Relaxed structures: Si3C2Ge

In Si3C2Ge, one C atom in 10 was replaced by B, N or P. All runs used one cell of 30 atoms, in which the atoms and the lattice relaxed.

Si3C2Ge (I-4m2), relaxed in PBEsol (VASP):
{"group": "I-4m2", "cell": {"a": 3.249, "c": 14.886}, "sites": [["C", "4e", 0, 0, 0.3201], ["Ge", "2a", 0, 0, 0], ["Si", "2c", 0, 0.5, 0.25], ["Si", "4f", 0, 0.5, 0.612]]}

B substituting for C in Si3C2Ge (I-4m2), 1 in 10, relaxed in PBEsol (VASP):
30
Lattice="6.5297 -3.2429 0 -3.2648 -6.4856 0 -1.6325 4.8643 -7.5112" pbc="T T T"
Ge -4.845 -1.621 -7.496
Ge 1.58 -1.622 -7.496
Ge -1.618 1.608 -7.495
Ge 1.618 1.635 -7.495
Si 0.021 -4.875 -5.859
Si 3.244 -1.61 -5.859
Si -3.243 -1.606 -5.804
Si -0.022 -1.637 -5.804
Si 0 1.621 -5.828
C 0.002 -3.273 -4.82
C -3.282 -3.249 -4.816
C 3.263 -3.212 -4.82
C 0.017 0.006 -4.816
C 3.265 0 -4.82
Si 1.629 -6.467 -3.763
Si -1.638 -3.263 -3.755
Si 1.632 -3.243 -3.767
Si -1.627 0.02 -3.755
Si 1.636 -0.019 -3.763
C -1.651 -4.901 -2.712
C 1.583 -4.854 -2.704
B -1.632 -1.621 -2.654
C 1.681 -1.632 -2.704
C 4.916 -1.585 -2.712
Si -3.265 -4.864 -1.689
Si -0.038 -4.856 -1.698
Si 3.191 -4.859 -1.664
Si 0.074 -1.626 -1.664
Si 3.303 -1.63 -1.698
Ge 0 -6.486 -0.003

N substituting for C in Si3C2Ge (I-4m2), 1 in 10, relaxed in PBEsol (VASP):
30
Lattice="6.3804 -3.3432 0 -3.1913 -6.6884 0 -1.5946 5.0158 -7.3531" pbc="T T T"
Si -0.045 -5.014 -5.666
Si -3.217 -1.677 -5.71
Si 0.026 -1.667 -5.71
Si 3.235 -1.674 -5.666
Si 0 1.672 -5.674
C 3.19 -3.358 -4.718
C -3.187 -3.335 -4.72
C 0 -3.33 -4.718
C -0.004 -0.01 -4.72
C 3.19 0 -4.715
Si 1.595 -6.681 -3.66
Si -1.594 -3.4 -3.678
Si 1.595 -3.344 -3.658
Si 1.594 -0.007 -3.66
Si -1.596 0.055 -3.678
C 1.62 -5.014 -2.657
N -1.595 -1.672 -2.678
C 1.57 -1.674 -2.657
C -1.589 -5.032 -2.638
C 4.778 -1.656 -2.638
Si -3.191 -5.016 -1.596
Si 0.023 -5.03 -1.603
Si 3.214 -5.021 -1.628
Si -0.025 -1.667 -1.628
Si 3.167 -1.657 -1.603
Ge 0.007 -3.338 -0.062
Ge 3.182 -3.35 -0.062
Ge -0.001 -6.688 -0.023
Ge 3.253 -6.681 -0.044
Ge 6.317 -3.35 -0.044

P substituting for C in Si3C2Ge (I-4m2), 1 in 10, relaxed in PBEsol (VASP):
30
Lattice="6.5154 -3.3918 0 -3.2552 -6.7781 0 -1.6301 5.0849 -7.406" pbc="T T T"
Ge 1.513 -1.763 -7.389
Ge -4.769 -1.626 -7.389
Si 0.044 -5.121 -5.776
Si 3.215 -1.659 -5.776
Si 0 1.695 -5.762
Si -3.145 -1.661 -5.691
Si -0.111 -1.728 -5.691
C -3.278 -3.389 -4.786
C 0.004 -3.446 -4.779
C 3.255 -3.335 -4.779
C 0.021 0 -4.786
C 3.257 -0.001 -4.774
Si -1.64 -3.605 -3.807
Si -1.616 0.216 -3.807
Si 1.629 -6.736 -3.722
Si 1.63 -3.39 -3.718
Si 1.63 -0.045 -3.722
C -1.667 -5.169 -2.698
C 1.55 -5.061 -2.694
C 1.709 -1.719 -2.694
C 4.926 -1.611 -2.698
P -1.628 -1.694 -2.548
Si -0.072 -5.075 -1.663
Si 3.331 -1.706 -1.663
Si -3.256 -5.083 -1.633
Si 2.941 -5.08 -1.405
Si 0.318 -1.7 -1.405
Ge 0.002 -6.779 -0.11
Ge -0.014 -3.468 -0.01
Ge 3.273 -3.312 -0.01
